Zr6Co4Si3Ge3 (Amm2)

Zr6Co4Si3Ge3 was derived from Hf3Co2Si3 (Cmcm) by replacing 50% of the Si by Ge in an ordered pattern, then replacing Hf by Zr.

The geometry is from r2SCAN (our DFT code, 500 eV cutoff) under symmetry constraints. Single-point runs followed with the hybrid HSE06 (our DFT code). Values from PBEsol (our DFT code) and the machine-learned potential SevenNet-0 follow a separate relaxation.

Computing times, on virtual CPUs of a shared AMD EPYC server
Method | k-points | One run
r2SCAN (our DFT code) | 9×9×3 | 3.2 min on 2 CPUs
r2SCAN (VASP) | 9×9×3 | not given
PBEsol (our DFT code) | 9×9×3 | 2 min on 2 CPUs
r2SCAN+rVV10 (our DFT code) | 9×9×3 | 1.7 min on 2 CPUs
HSE06 (our DFT code) | 9×9×3 | 2.8 min on 16 CPUs
SevenNet-0 | n/a | under 1 s on 1 CPU
One run is the wall time to compute the 16-atom cell from scratch, at fixed geometry with those k-points, plus any analysis of its bands, orbitals and charges, which differs between methods.

The properties listed below are for a state with no moment on Co. HSE06 tends to make a metal's bands too wide and its moments too large, so a GGA is often nearer to measurement. The density of states is a broadened average over interpolated bands, and can be 20% or more from the value at the Fermi level itself.

Method | Formation energy (eV/atom) | Volume per atom (Å³) | Bulk modulus (GPa) | Density of states within 0.4 eV of E_F (states/eV per atom)
r2SCAN | −0.778 | 15.86 | n/a | 0.74
HSE06 | n/a | n/a | n/a | 0.54
PBEsol | −0.874 | 15.55 | n/a | 0.79
SevenNet-0 | −0.819 | 16.16 | 156 | n/a

It has no band gap in r2SCAN, and the states at the Fermi level are mainly Zr d and Co d. It has none in HSE06 either.

At 0 K, SevenNet-0 finds no imaginary vibration in a supercell of 64 atoms.

The crystal is orthorhombic (Amm2). Its primitive cell in extended XYZ format, in Å:
16
Lattice="1.9313 -5.0526 0 1.9313 5.0526 0 0 0 13.0027" pbc="T T T"
Si 1.931 3.37 3.251
Si 1.931 3.897 12.43
Si 1.931 3.897 7.074
Ge 1.931 -3.401 9.752
Ge 1.931 -3.957 0.569
Ge 1.931 -3.957 5.933
Co 1.931 -2.195 7.516
Co 1.931 2.303 5.441
Co 1.931 2.303 1.06
Co 1.931 -2.195 11.988
Zr 1.931 -3.661 3.251
Zr 1.931 3.683 9.752
Zr 1.931 -0.8 1.52
Zr 1.931 0.757 11.52
Zr 1.931 0.757 7.984
Zr 1.931 -0.8 4.981